Tetragonal Ca3Zn2Ga from first principles

The starting structure is a calculated one from the Alexandria database (agm003437868).

VASP relaxed the cell in r2SCAN, with PBE PAW potentials (Ca_sv, Zn, Ga_d), a 450 eV cutoff, Gaussian smearing of 0.1 eV. A copy was also relaxed with PBEsol (GPAW) and the machine-learned potential PET-OMat-S.

Computing times, on virtual CPUs of a shared Intel Xeon server
Method | k-points | One run
r2SCAN (VASP) | 11×11×4 | not given
r2SCAN (GPAW) | 11×11×4 | 3.6 min on 8 CPUs
PBEsol (GPAW) | 11×11×4 | 2.2 min on 4 CPUs
PET-OMat-S | n/a | under 1 s on 1 CPU
One run is the wall time to compute the 6-atom cell from scratch, at fixed geometry with those k-points, plus any analysis of its bands, orbitals and charges, which differs between methods.

The density of states is a broadened average over interpolated bands, and can be 20% or more from the value at the Fermi level itself.

{"space_group": "P4/mmm (No. 123)", "abc_angstrom": [3.63, 3.63, 11.109], "angles": [90, 90, 90], "sites": [["Ca", "1a", 0, 0, 0], ["Ca", "2g", 0, 0, 0.3333], ["Zn", "2h", 0.5, 0.5, 0.1687], ["Ga", "1d", 0.5, 0.5, 0.5]]}

At 0 K, PBEsol finds no imaginary vibration at the zone centre.

Formation energy (eV/atom): r2SCAN gives −0.317, PBEsol gives −0.286, PET-OMat-S gives −0.317
Volume per atom (Å³): r2SCAN gives 24.40, PBEsol gives 23.62, PET-OMat-S gives 24.98
Bulk modulus (GPa): PET-OMat-S gives 33
Density of states at E_F (states/eV per atom): r2SCAN gives 0.49, PBEsol gives 0.52
Shear modulus (GPa): PET-OMat-S gives 23
Debye temperature from elasticity (K): PET-OMat-S gives 288
Highest phonon at Γ (cm⁻¹): PBEsol gives 180, PET-OMat-S gives 169

It has no band gap in r2SCAN, and the states at the Fermi level are mainly Zn p and Ca d.